Tetragonal La2ScCu from first principles

This crystal was modelled from La2ScAg (P4mm) by replacing Ag by Cu.

The geometry is from PBEsol (our DFT code, 420 eV cutoff) under symmetry constraints. Values from the hybrid HSE06 (our DFT code) follow a separate relaxation.

Computing times, on virtual CPUs of a shared AMD EPYC server
Method | k-points | One run
PBEsol (our DFT code) | 10×10×4 | 29 s on 1 CPU
SCAN (VASP) | 10×10×4 | not given
HSE06 (our DFT code) | 8×8×3 | 60 s on 2 CPUs
One run is the wall time to compute the 4-atom cell from scratch, at fixed geometry with those k-points, plus any analysis of its bands, orbitals and charges, which differs between methods.

PBEsol: This metal's shear constants change too much with the k-mesh or smearing to give. The plasma energy is the unscreened one, from the bands' slopes on the Fermi surface, which was sampled on a fine grid of its own, and not on the k-mesh. It is not the plasmon's energy, which is shifted by transitions between bands. Among metals that have been measured, Drude fits to optical data mostly come within 10% of such values for simple and noble metals. They are up to about 40% lower for transition metals and their compounds, and lower still for strongly correlated ones. The mean over directions is a root mean square. The product ρλ of resistivity and mean free path follows from the Fermi surface alone, which was sampled on a fine grid of its own, and not on the k-mesh. It assumes one mean free path λ for all electrons, and gives neither ρ nor λ by itself. The smaller it is, the less resistivity a thin film's or wire's surfaces add. As a guide to real films it is rough: among metals that have been measured, fits to resistivity against thickness match it for some, and are larger for most, at times tenfold. The mean over directions is a harmonic one. HSE06 tends to make a metal's bands too wide and its moments too large, so a GGA is often nearer to measurement.

Method | Formation energy (eV/atom) | Volume per atom (Å³) | Drude plasma energy (mean over directions), in eV | Resistivity times mean free path, ρλ (mean over directions), in 10⁻¹⁶ Ω m²
PBEsol | −0.043 | 25.15 | 4.03 | 10.8
HSE06 | −0.048 | 27.57 | n/a | n/a

It has no band gap in PBEsol, and the states at the Fermi level are mainly La d and Sc d. It has none in HSE06 either. r2SCAN-L in the program VASP has no result, as it failed a test of convergence.

At 0 K, PBEsol finds an imaginary vibration in a supercell of 128 atoms, which may only come from too few k-points, though PBEsol in the program VASP finds no imaginary vibration at the zone centre.

The crystal is tetragonal (P4mm). Its primitive cell in fractional coordinates:
a, b, c = 3.464, 3.464, 8.383 Å; α, β, γ = 90°, 90°, 90°
Sc 0 0 0.6018
Cu 0.5 0.5 0.7527
La 0 0 0.9891
La 0.5 0.5 0.3113